Relaxed structures: Mn2AlB2

A uniaxial stress strained Mn2AlB2 along [001]. Positive strain is tensile. The atoms and the rest of the lattice relaxed, so that the only stress is the imposed one.

Mn2AlB2 (Cmmm), -2% uniaxial strain along [001], spin-polarized, relaxed in PBEsol:
{"group": "Cmmm", "cell": {"a": 2.877, "b": 11.045, "c": 2.742}, "sites": [["Al", "2c", 0, 0.5, 0.5], ["B", "4j", 0, 0.2943, 0.5], ["Mn", "4i", 0, 0.1444, 0]]}

Mn2AlB2 (Cmmm), -2% uniaxial strain along [001], spin-polarized, relaxed in r2SCAN:
{"group": "Cmmm", "cell": {"a": 2.879, "b": 11.073, "c": 2.757}, "sites": [["Al", "2c", 0, 0.5, 0.5], ["B", "4j", 0, 0.2946, 0.5], ["Mn", "4i", 0, 0.1459, 0]]}

Mn2AlB2 (Cmmm), -2% uniaxial strain along [001], spin-polarized, relaxed in HSE06:
{"group": "Cmmm", "cell": {"a": 2.875, "b": 11.001, "c": 2.742}, "sites": [["Al", "2c", 0, 0.5, 0.5], ["B", "4j", 0, 0.2954, 0.5], ["Mn", "4i", 0, 0.1465, 0]]}

Mn2AlB2 (Cmmm), -2% uniaxial strain along [001], spin-polarized, relaxed in HISS (doubtful):
{"group": "Cmmm", "cell": {"a": 2.874, "b": 11.159, "c": 2.739}, "sites": [["Al", "2c", 0, 0.5, 0.5], ["B", "4j", 0, 0.2955, 0.5], ["Mn", "4i", 0, 0.1499, 0]]}

Mn2AlB2 (Cmmm), -1% uniaxial strain along [001], spin-polarized, relaxed in PBEsol:
{"group": "Cmmm", "cell": {"a": 2.874, "b": 11.019, "c": 2.77}, "sites": [["Al", "2c", 0, 0.5, 0.5], ["B", "4j", 0, 0.2943, 0.5], ["Mn", "4i", 0, 0.1448, 0]]}

Mn2AlB2 (Cmmm), -1% uniaxial strain along [001], spin-polarized, relaxed in r2SCAN:
{"group": "Cmmm", "cell": {"a": 2.874, "b": 11.055, "c": 2.785}, "sites": [["Al", "2c", 0, 0.5, 0.5], ["B", "4j", 0, 0.2947, 0.5], ["Mn", "4i", 0, 0.1461, 0]]}

Mn2AlB2 (Cmmm), -1% uniaxial strain along [001], spin-polarized, relaxed in HSE06:
{"group": "Cmmm", "cell": {"a": 2.87, "b": 10.984, "c": 2.77}, "sites": [["Al", "2c", 0, 0.5, 0.5], ["B", "4j", 0, 0.2954, 0.5], ["Mn", "4i", 0, 0.1466, 0]]}

Mn2AlB2 (Cmmm), -1% uniaxial strain along [001], spin-polarized, relaxed in HISS (doubtful):
{"group": "Cmmm", "cell": {"a": 2.872, "b": 11.137, "c": 2.767}, "sites": [["Al", "2c", 0, 0.5, 0.5], ["B", "4j", 0, 0.2955, 0.5], ["Mn", "4i", 0, 0.15, 0]]}

Mn2AlB2 (Cmmm), +1% uniaxial strain along [001], spin-polarized, relaxed in PBEsol:
{"group": "Cmmm", "cell": {"a": 2.865, "b": 10.981, "c": 2.826}, "sites": [["Al", "2c", 0, 0.5, 0.5], ["B", "4j", 0, 0.2944, 0.5], ["Mn", "4i", 0, 0.1456, 0]]}

Mn2AlB2 (Cmmm), +1% uniaxial strain along [001], spin-polarized, relaxed in r2SCAN:
{"group": "Cmmm", "cell": {"a": 2.863, "b": 11.021, "c": 2.841}, "sites": [["Al", "2c", 0, 0.5, 0.5], ["B", "4j", 0, 0.2948, 0.5], ["Mn", "4i", 0, 0.1465, 0]]}

Mn2AlB2 (Cmmm), +1% uniaxial strain along [001], spin-polarized, relaxed in HSE06:
{"group": "Cmmm", "cell": {"a": 2.862, "b": 10.946, "c": 2.826}, "sites": [["Al", "2c", 0, 0.5, 0.5], ["B", "4j", 0, 0.2954, 0.5], ["Mn", "4i", 0, 0.1466, 0]]}

Mn2AlB2 (Cmmm), +1% uniaxial strain along [001], spin-polarized, relaxed in HISS (doubtful):
{"group": "Cmmm", "cell": {"a": 2.852, "b": 11.203, "c": 2.823}, "sites": [["Al", "2c", 0, 0.5, 0.5], ["B", "4j", 0, 0.2956, 0.5], ["Mn", "4i", 0, 0.1493, 0]]}

Mn2AlB2 (Cmmm), +2% uniaxial strain along [001], spin-polarized, relaxed in PBEsol:
{"group": "Cmmm", "cell": {"a": 2.856, "b": 10.972, "c": 2.854}, "sites": [["Al", "2c", 0, 0.5, 0.5], ["B", "4j", 0, 0.2946, 0.5], ["Mn", "4i", 0, 0.1462, 0]]}

Mn2AlB2 (Cmmm), +2% uniaxial strain along [001], spin-polarized, relaxed in r2SCAN:
{"group": "Cmmm", "cell": {"a": 2.855, "b": 11.006, "c": 2.869}, "sites": [["Al", "2c", 0, 0.5, 0.5], ["B", "4j", 0, 0.2948, 0.5], ["Mn", "4i", 0, 0.1467, 0]]}

Mn2AlB2 (Cmmm), +2% uniaxial strain along [001], spin-polarized, relaxed in HSE06:
{"group": "Cmmm", "cell": {"a": 2.859, "b": 10.929, "c": 2.854}, "sites": [["Al", "2c", 0, 0.5, 0.5], ["B", "4j", 0, 0.2954, 0.5], ["Mn", "4i", 0, 0.1466, 0]]}

Mn2AlB2 (Cmmm), +2% uniaxial strain along [001], spin-polarized, relaxed in HISS (doubtful):
{"group": "Cmmm", "cell": {"a": 3.023, "b": 11.333, "c": 2.851}, "sites": [["Al", "2c", 0, 0.5, 0.5], ["B", "4j", 0, 0.2923, 0.5], ["Mn", "4i", 0, 0.1446, 0]]}

Mn2AlB2 (Cmmm), +2% uniaxial strain along [001], other dimensions held, spin-polarized, relaxed in PBEsol:
{"group": "Cmmm", "cell": {"a": 2.87, "b": 10.997, "c": 2.854}, "sites": [["Al", "2c", 0, 0.5, 0.5], ["B", "4j", 0, 0.2944, 0.5], ["Mn", "4i", 0, 0.1464, 0]]}

Mn2AlB2 (Cmmm), +2% uniaxial strain along [001], other dimensions held, spin-polarized, relaxed in r2SCAN:
{"group": "Cmmm", "cell": {"a": 2.868, "b": 11.04, "c": 2.869}, "sites": [["Al", "2c", 0, 0.5, 0.5], ["B", "4j", 0, 0.2947, 0.5], ["Mn", "4i", 0, 0.1469, 0]]}

Mn2AlB2 (Cmmm), +2% uniaxial strain along [001], other dimensions held, spin-polarized, relaxed in HSE06:
{"group": "Cmmm", "cell": {"a": 2.866, "b": 10.964, "c": 2.854}, "sites": [["Al", "2c", 0, 0.5, 0.5], ["B", "4j", 0, 0.2953, 0.5], ["Mn", "4i", 0, 0.1469, 0]]}

Mn2AlB2 (Cmmm), +2% uniaxial strain along [001], other dimensions held, spin-polarized, relaxed in HISS (doubtful):
{"group": "Cmmm", "cell": {"a": 2.871, "b": 11.113, "c": 2.851}, "sites": [["Al", "2c", 0, 0.5, 0.5], ["B", "4j", 0, 0.2944, 0.5], ["Mn", "4i", 0, 0.1441, 0]]}
